Relaxed structures: Rb2AuBr7

In Rb2AuBr7, every Au atom was replaced by Cu or Ag. Each began in the structure of Rb2AuBr7, and the atoms and the lattice relaxed within its symmetry.

Rb2AuBr7 (I4/mmm), unstable to distortion according to a learned potential, relaxed in PBEsol (VASP):
{"group": "I4/mmm", "cell": {"a": 7.896, "c": 11.106}, "sites": [["Au", "2a", 0, 0, 0], ["Br", "2b", 0, 0, 0.5], ["Br", "4e", 0, 0, 0.2699], ["Br", "8h", 0.2204, 0.2204, 0], ["Rb", "4d", 0, 0.5, 0.25]]}

Rb2AuBr7 (I4/mmm), unstable to distortion according to a learned potential, relaxed in r2SCAN (VASP):
{"group": "I4/mmm", "cell": {"a": 8.035, "c": 11.342}, "sites": [["Au", "2a", 0, 0, 0], ["Br", "2b", 0, 0, 0.5], ["Br", "4e", 0, 0, 0.2747], ["Br", "8h", 0.2169, 0.2169, 0], ["Rb", "4d", 0, 0.5, 0.25]]}

Rb2CuBr7 (I4/mmm), unstable to distortion according to a learned potential, relaxed in PBEsol (VASP):
{"group": "I4/mmm", "cell": {"a": 7.709, "c": 10.893}, "sites": [["Br", "2b", 0, 0, 0.5], ["Br", "4e", 0, 0, 0.2666], ["Br", "8h", 0.2146, 0.2146, 0], ["Cu", "2a", 0, 0, 0], ["Rb", "4d", 0, 0.5, 0.25]]}

Rb2CuBr7 (I4/mmm), unstable to distortion according to a learned potential, relaxed in r2SCAN (VASP):
{"group": "I4/mmm", "cell": {"a": 7.849, "c": 11.12}, "sites": [["Br", "2b", 0, 0, 0.5], ["Br", "4e", 0, 0, 0.2711], ["Br", "8h", 0.2113, 0.2113, 0], ["Cu", "2a", 0, 0, 0], ["Rb", "4d", 0, 0.5, 0.25]]}

Rb2AgBr7 (I4/mmm), unstable to distortion according to a learned potential, relaxed in PBEsol (VASP):
{"group": "I4/mmm", "cell": {"a": 7.888, "c": 10.977}, "sites": [["Ag", "2a", 0, 0, 0], ["Br", "2b", 0, 0, 0.5], ["Br", "4e", 0, 0, 0.2684], ["Br", "8h", 0.2221, 0.2221, 0], ["Rb", "4d", 0, 0.5, 0.25]]}

Rb2AgBr7 (I4/mmm), unstable to distortion according to a learned potential, relaxed in r2SCAN (VASP):
{"group": "I4/mmm", "cell": {"a": 8.031, "c": 11.168}, "sites": [["Ag", "2a", 0, 0, 0], ["Br", "2b", 0, 0, 0.5], ["Br", "4e", 0, 0, 0.2721], ["Br", "8h", 0.2191, 0.2191, 0], ["Rb", "4d", 0, 0.5, 0.25]]}
